Trigonal PbGe2SSe2 from first principles

PbGe2SSe2 was derived from PbSn2SSe2 (P-3m1; itself made from PbSn2Se3 by substitution) by replacing Sn by Ge.

How was it computed?
We optimised the atoms and lattice with plane-wave r2SCAN in VASP, keeping the symmetry. We then ran the hybrid HSE06 (VASP) on the result. For comparison we relaxed it with PBEsol (VASP).

Computing times, on virtual CPUs of a shared Intel Xeon server
Method | k-points | One run
r2SCAN (VASP) | 10×10×4 | not given
r2SCAN (GPAW) | 10×10×4 | 2.6 min on 6 CPUs
PBEsol (VASP) | 10×10×4 | not given
LAK (VASP) | 10×10×4 | not given
HSE06 (VASP) | 6×6×2 | not given
One run is the wall time to compute the 6-atom cell from scratch, at fixed geometry with those k-points, plus any analysis of its bands, orbitals and charges, which differs between methods.

A machine-learned potential finds that this structure, once disturbed, distorts and gains at least 22 meV per atom. Spin-orbit coupling is left out of the properties listed below, though the crystal holds Pb. The formation energy's elemental references include the S8 molecule. The density of states is a broadened average over interpolated bands, and can be 20% or more from the value at the Fermi level itself.

What does the calculation predict?
Property | Method and value
Band gap (eV) | r2SCAN gives 0.10, HSE06 gives 0.28, PBEsol gives 0.00
Formation energy (eV/atom) | r2SCAN gives −0.284, PBEsol gives −0.320
Volume per atom (Å³) | r2SCAN gives 23.52, PBEsol gives 22.71
Bulk modulus (GPa) | PBEsol gives 62
Density of states at E_F (states/eV per atom) | PBEsol gives 0.01

The r2SCAN gap is so narrow that the bands may be crossed or inverted. Local-orbital optB88-vdW in the program SIESTA disagrees on the formation energy, giving −0.475 eV/atom. TM in the program VASP has no result, as its relaxation didn't settle in 14 steps.

What is known of its stability?
The polar vibrations of monochalcogenides of Ge, Sn or Pb are sensitive to the pseudopotential, the basis and, with a narrow gap or none, the k-mesh. Under one functional, two programs can differ on them by tens of cm⁻¹, and even on whether the cell is stable, so a difference between methods needn't come from the functional. At 0 K, PBEsol finds it unstable, with imaginary vibration at the zone centre (down to 67i cm⁻¹).

Where are the atoms?
The crystal is trigonal (P-3m1). Its primitive cell in POSCAR format:
PbGe2SSe2
1.0
4.0328 0 0
-2.0164 3.4925 0
0 0 10.021
S Se Ge Pb
1 2 2 1
Direct
0 0 0.5
0.3333 0.6667 0.1958
0.6667 0.3333 0.8042
0.3333 0.6667 0.6464
0.6667 0.3333 0.3536
0 0 0